Relaxed structures: TiMo2Al8

In TiMo2Al8, one Mo atom in 10 (next to 12 Al) was replaced by Cr, Fe or W. All runs used one cell of 55 atoms, in which the atoms and the lattice relaxed.

TiMo2Al8 (Cm), relaxed in r2SCAN:
{"group": "Cm", "cell": {"a": 9.245, "b": 3.709, "c": 9.937, "beta": 102.09}, "sites": [["Al", "2a", 0.04, 0.5, 0.8186], ["Al", "2a", 0.1292, 0.5, 0.4574], ["Al", "2a", 0.1907, 0, 0.2733], ["Al", "2a", 0.2319, 0.5, 0.0891], ["Al", "2a", 0.272, 0, 0.9086], ["Al", "2a", 0.3102, 0.5, 0.7247], ["Al", "2a", 0.3625, 0, 0.5445], ["Al", "2a", 0.4667, 0, 0.1817], ["Mo", "2a", 0.0873, 0, 0.6533], ["Mo", "2a", 0.4995, 0.5, 0.9946], ["Ti", "2a", 0.4099, 0.5, 0.3541]]}

TiMo2Al8 (Cm), relaxed in PBEsol:
{"group": "Cm", "cell": {"a": 9.236, "b": 3.697, "c": 9.929, "beta": 102.04}, "sites": [["Al", "2a", 0.0399, 0.5, 0.8189], ["Al", "2a", 0.1288, 0.5, 0.4577], ["Al", "2a", 0.1911, 0, 0.2735], ["Al", "2a", 0.2318, 0.5, 0.0892], ["Al", "2a", 0.2718, 0, 0.9087], ["Al", "2a", 0.3099, 0.5, 0.7246], ["Al", "2a", 0.3633, 0, 0.5444], ["Al", "2a", 0.4664, 0, 0.1813], ["Mo", "2a", 0.0871, 0, 0.6532], ["Mo", "2a", 0.4993, 0.5, 0.9947], ["Ti", "2a", 0.4106, 0.5, 0.3538]]}

Cr substituting for Mo (next to 12 Al) in TiMo2Al8 (Cm), 1 in 10, relaxed in r2SCAN:
55
Lattice="-9.2237 0 0.0859 1.9957 0 -9.7233 -4.6119 -9.264 0.0429" pbc="T T T"
Al -9.896 -7.426 -8.754
Al -5.262 -5.563 -8.794
Al -0.65 -3.701 -8.837
Al -5.284 -1.838 -8.797
Al -0.636 0 -8.835
Al -3.276 -7.44 -7.939
Al -7.902 -5.563 -7.87
Al -3.29 -3.701 -7.913
Al -7.888 -1.824 -7.896
Al -3.289 0 -7.916
Al -6.01 -7.411 -6.998
Al -1.405 -5.558 -7.05
Al -6.017 -3.706 -7.007
Al -1.398 -1.853 -7.041
Al -6.023 0 -7.001
Ti 0.461 0 -6.267
Ti -8.77 -7.415 -6.19
Ti -4.147 -5.565 -6.238
Ti -8.759 -3.699 -6.195
Ti -4.159 -1.849 -6.233
Al -11.557 -7.407 -5.161
Al -6.95 -5.557 -5.198
Al -2.338 -3.707 -5.241
Al -6.945 -1.857 -5.204
Al -2.336 0 -5.24
Al -4.97 -7.406 -4.369
Al -4.971 -3.708 -4.375
Al -0.358 -1.858 -4.412
Al -4.973 0 -4.375
Al -9.583 -5.556 -4.332
Mo -7.722 -7.416 -3.29
Mo -3.119 -5.567 -3.328
Mo -7.731 -3.697 -3.285
Mo -3.11 -1.848 -3.333
Mo -7.727 0 -3.3
Al -1.193 0 -2.653
Al -10.429 -7.412 -2.575
Al -5.812 -5.558 -2.607
Al -10.424 -3.706 -2.564
Al -5.817 -1.852 -2.618
Al -3.891 -7.439 -1.694
Al -8.489 -5.562 -1.68
Al -3.877 -3.702 -1.723
Al -8.503 -1.825 -1.651
Al -3.881 0 -1.72
Al -1.903 -1.838 -0.861
Al -6.515 -7.426 -0.818
Al -11.15 -5.564 -0.78
Al -6.538 -3.7 -0.823
Al -6.551 0 -0.824
Cr 0.002 0 -0.067
Mo -9.217 -7.416 0.035
Mo -4.605 -5.55 -0.009
Mo -9.217 -3.714 0.034
Mo -4.605 -1.848 -0.008

Cr substituting for Mo (next to 12 Al) in TiMo2Al8 (Cm), 1 in 10, relaxed in PBEsol:
55
Lattice="-9.2176 0 0.0805 1.9887 0 -9.7169 -4.6088 -9.233 0.0402" pbc="T T T"
Al -9.896 -7.402 -8.754
Al -5.265 -5.546 -8.792
Al -0.656 -3.687 -8.832
Al -5.287 -1.831 -8.794
Al -0.644 0 -8.83
Al -3.28 -7.418 -7.943
Al -7.905 -5.545 -7.875
Al -3.296 -3.688 -7.915
Al -7.889 -1.815 -7.903
Al -3.292 0 -7.915
Al -6.007 -7.386 -6.995
Al -1.406 -5.539 -7.046
Al -6.015 -3.694 -7.006
Al -1.398 -1.848 -7.035
Al -6.02 0 -6.995
Ti 0.464 0 -6.263
Ti -8.761 -7.389 -6.193
Ti -4.142 -5.547 -6.242
Ti -8.751 -3.686 -6.202
Ti -4.152 -1.844 -6.233
Al -11.556 -7.381 -5.162
Al -6.952 -5.536 -5.197
Al -2.343 -3.697 -5.237
Al -6.947 -1.852 -5.203
Al -2.341 0 -5.236
Al -4.962 -7.379 -4.371
Al -4.962 -3.698 -4.377
Al -0.353 -1.854 -4.411
Al -4.964 0 -4.377
Al -9.571 -5.535 -4.337
Mo -7.721 -7.39 -3.295
Mo -3.121 -5.549 -3.326
Mo -7.73 -3.684 -3.286
Mo -3.112 -1.843 -3.335
Mo -7.726 0 -3.305
Al -1.196 0 -2.655
Al -10.425 -7.387 -2.581
Al -5.812 -5.539 -2.609
Al -10.42 -3.694 -2.569
Al -5.817 -1.847 -2.621
Al -3.893 -7.415 -1.691
Al -8.485 -5.544 -1.681
Al -3.877 -3.689 -1.721
Al -8.502 -1.818 -1.651
Al -3.883 0 -1.721
Al -1.903 -1.831 -0.862
Al -6.512 -7.402 -0.822
Al -11.145 -5.546 -0.785
Al -6.537 -3.687 -0.825
Al -6.548 0 -0.828
Cr -0.001 0 -0.067
Mo -9.214 -7.393 0.032
Mo -4.605 -5.528 -0.009
Mo -9.213 -3.705 0.031
Mo -4.605 -1.84 -0.009

Fe substituting for Mo (next to 12 Al) in TiMo2Al8 (Cm), 1 in 10, spin-polarized, relaxed in r2SCAN:
55
Lattice="-9.2072 0 0.0937 2.0005 0 -9.7362 -4.6036 -9.2856 0.0469" pbc="T T T"
Al -9.876 -7.436 -8.757
Al -5.239 -5.572 -8.8
Al -0.636 -3.713 -8.847
Al -5.272 -1.85 -8.804
Al -0.634 0 -8.83
Al -3.257 -7.452 -7.94
Al -7.884 -5.584 -7.879
Al -3.28 -3.701 -7.925
Al -7.861 -1.833 -7.893
Al -3.303 0 -7.932
Al -1.405 -5.567 -7.065
Al -5.988 -7.42 -6.998
Al -6.008 -3.719 -7.018
Al -1.384 -1.865 -7.045
Al -6.017 0 -6.978
Ti 0.47 0 -6.251
Ti -8.756 -7.431 -6.191
Ti -4.136 -5.563 -6.249
Ti -8.739 -3.722 -6.202
Ti -4.152 -1.855 -6.238
Al -2.329 0 -5.254
Al -11.531 -7.388 -5.162
Al -6.929 -5.566 -5.191
Al -2.326 -3.72 -5.238
Al -6.927 -1.897 -5.209
Al -4.955 -7.392 -4.373
Al -4.956 -3.723 -4.372
Al -0.351 -1.893 -4.42
Al -4.964 0 -4.375
Al -9.56 -5.563 -4.325
Mo -7.697 -7.437 -3.284
Mo -3.108 -5.578 -3.319
Mo -7.711 -3.708 -3.272
Mo -3.093 -1.848 -3.33
Mo -7.71 0 -3.338
Al -1.183 0 -2.697
Al -10.411 -7.429 -2.578
Al -5.792 -5.567 -2.595
Al -5.808 -1.857 -2.625
Al -10.396 -3.719 -2.548
Al -3.885 -7.469 -1.685
Al -8.471 -5.58 -1.675
Al -3.868 -3.706 -1.722
Al -3.852 0 -1.712
Al -8.488 -1.817 -1.638
Al -1.899 -1.852 -0.857
Al -6.503 -7.433 -0.81
Al -11.135 -5.579 -0.773
Al -6.531 -3.707 -0.82
Al -6.533 0 -0.831
Mo -9.198 -7.443 0.043
Mo -4.595 -5.543 -0.008
Mo -9.199 -3.743 0.039
Mo -4.594 -1.843 -0.003
Fe -0.015 0 -0.048

Fe substituting for Mo (next to 12 Al) in TiMo2Al8 (Cm), 1 in 10, spin-polarized, relaxed in PBEsol:
55
Lattice="-9.1982 0 0.0836 1.9879 0 -9.7276 -4.5991 -9.2437 0.0418" pbc="T T T"
Al -9.877 -7.406 -8.759
Al -5.245 -5.551 -8.8
Al -0.645 -3.693 -8.841
Al -5.278 -1.838 -8.801
Al -0.646 0 -8.828
Al -3.259 -7.44 -7.958
Al -7.885 -5.558 -7.883
Al -3.286 -3.685 -7.925
Al -7.858 -1.804 -7.917
Al -3.305 0 -7.93
Al -1.409 -5.542 -7.059
Al -5.987 -7.388 -6.997
Al -6.008 -3.701 -7.017
Al -1.388 -1.856 -7.038
Al -6.014 0 -6.969
Ti -4.13 -5.547 -6.26
Ti -8.748 -7.397 -6.202
Ti -8.729 -3.697 -6.218
Ti -4.149 -1.846 -6.244
Ti 0.468 0 -6.246
Al -2.336 0 -5.25
Al -11.529 -7.359 -5.167
Al -6.934 -5.538 -5.193
Al -2.335 -3.706 -5.235
Al -6.93 -1.885 -5.209
Al -4.947 -7.359 -4.374
Al -4.948 -3.709 -4.379
Al -0.347 -1.885 -4.416
Al -4.955 0 -4.379
Al -9.547 -5.534 -4.337
Mo -7.693 -7.404 -3.29
Mo -3.111 -5.557 -3.314
Mo -7.71 -3.687 -3.272
Mo -3.094 -1.84 -3.332
Mo -7.709 0 -3.335
Al -1.187 0 -2.696
Al -10.406 -7.392 -2.588
Al -5.791 -5.541 -2.599
Al -10.39 -3.703 -2.557
Al -5.807 -1.851 -2.63
Al -3.89 -7.441 -1.674
Al -8.467 -5.555 -1.681
Al -3.868 -3.689 -1.723
Al -3.861 0 -1.718
Al -8.489 -1.802 -1.632
Al -1.897 -1.839 -0.861
Al -6.496 -7.404 -0.819
Al -11.128 -5.555 -0.782
Al -6.529 -3.689 -0.823
Al -6.53 0 -0.838
Fe -0.022 0 -0.071
Mo -9.192 -7.41 0.035
Mo -4.594 -5.516 -0.009
Mo -9.193 -3.728 0.033
Mo -4.593 -1.834 -0.007

W substituting for Mo (next to 12 Al) in TiMo2Al8 (Cm), 1 in 10, relaxed in r2SCAN:
55
Lattice="-9.2398 0 0.0829 1.996 0 -9.7351 -4.6199 -9.276 0.0415" pbc="T T T"
Al -9.902 -7.421 -8.764
Al -5.279 -5.565 -8.804
Al -0.659 -3.711 -8.846
Al -5.282 -1.855 -8.806
Al -0.657 0 -8.846
Al -3.297 -7.415 -7.919
Al -7.914 -5.567 -7.88
Al -3.294 -3.709 -7.921
Al -7.917 -1.861 -7.878
Al -3.291 0 -7.922
Al -6.028 -7.422 -7.007
Al -1.407 -5.565 -7.049
Al -6.027 -3.711 -7.008
Al -1.408 -1.854 -7.049
Al -6.03 0 -7.016
Ti 0.457 0 -6.279
Ti -8.785 -7.424 -6.199
Ti -4.163 -5.565 -6.238
Ti -8.783 -3.711 -6.197
Ti -4.165 -1.852 -6.241
Al -2.343 -3.707 -5.252
Al -11.581 -7.422 -5.168
Al -6.963 -5.568 -5.21
Al -6.961 -1.854 -5.21
Al -2.343 0 -5.25
Al -4.982 -7.422 -4.38
Al -4.981 -3.708 -4.382
Al -0.362 -1.853 -4.421
Al -4.98 0 -4.381
Al -9.601 -5.568 -4.34
Mo -7.738 -7.422 -3.298
Mo -3.12 -5.565 -3.342
Mo -7.74 -3.711 -3.301
Mo -3.118 -1.854 -3.339
Mo -7.74 0 -3.302
Al -1.201 0 -2.657
Al -10.444 -7.422 -2.581
Al -5.824 -5.564 -2.624
Al -10.444 -3.712 -2.582
Al -5.824 -1.854 -2.623
Al -3.888 -7.416 -1.731
Al -8.508 -5.567 -1.687
Al -3.888 -3.709 -1.728
Al -8.507 -1.86 -1.69
Al -3.892 0 -1.729
Al -1.922 -1.855 -0.869
Al -6.542 -7.421 -0.828
Al -11.164 -5.566 -0.787
Al -6.544 -3.71 -0.829
Al -6.548 0 -0.827
Mo -9.234 -7.422 0.03
Mo -4.613 -5.561 -0.011
Mo -9.233 -3.715 0.03
Mo -4.614 -1.854 -0.012
W 0.007 0 -0.047

W substituting for Mo (next to 12 Al) in TiMo2Al8 (Cm), 1 in 10, relaxed in PBEsol:
55
Lattice="-9.2322 0 0.0779 1.9891 0 -9.7285 -4.6161 -9.2438 0.039" pbc="T T T"
Al -9.9 -7.395 -8.764
Al -5.282 -5.546 -8.802
Al -0.665 -3.698 -8.841
Al -5.284 -1.848 -8.803
Al -0.663 0 -8.84
Al -3.301 -7.388 -7.92
Al -7.914 -5.548 -7.884
Al -3.298 -3.696 -7.923
Al -7.918 -1.855 -7.881
Al -3.296 0 -7.924
Al -6.023 -7.396 -7.004
Al -1.407 -5.546 -7.044
Al -6.023 -3.698 -7.005
Al -1.407 -1.848 -7.043
Al -6.026 0 -7.01
Ti 0.46 0 -6.276
Ti -8.774 -7.398 -6.204
Ti -4.157 -5.545 -6.241
Ti -8.773 -3.699 -6.202
Ti -4.158 -1.846 -6.243
Al -11.578 -7.394 -5.17
Al -6.963 -5.549 -5.209
Al -2.347 -3.695 -5.248
Al -6.962 -1.85 -5.209
Al -2.348 0 -5.246
Al -4.972 -7.394 -4.382
Al -4.971 -3.696 -4.383
Al -0.356 -1.85 -4.421
Al -4.97 0 -4.382
Al -9.587 -5.548 -4.344
Mo -7.734 -7.397 -3.3
Mo -3.121 -5.545 -3.342
Mo -7.737 -3.699 -3.303
Mo -3.118 -1.847 -3.339
Mo -7.737 0 -3.307
Al -1.204 0 -2.658
Al -10.438 -7.396 -2.586
Al -5.823 -5.545 -2.625
Al -10.439 -3.699 -2.586
Al -5.822 -1.848 -2.625
Al -3.887 -7.39 -1.731
Al -8.504 -5.548 -1.688
Al -3.888 -3.696 -1.727
Al -8.503 -1.854 -1.692
Al -3.891 0 -1.728
Al -1.923 -1.849 -0.87
Al -6.539 -7.395 -0.831
Al -11.158 -5.546 -0.792
Al -6.541 -3.697 -0.831
Al -6.544 0 -0.831
Mo -9.229 -7.397 0.027
Mo -4.612 -5.542 -0.012
Mo -9.229 -3.702 0.027
Mo -4.613 -1.847 -0.012
W 0.004 0 -0.045
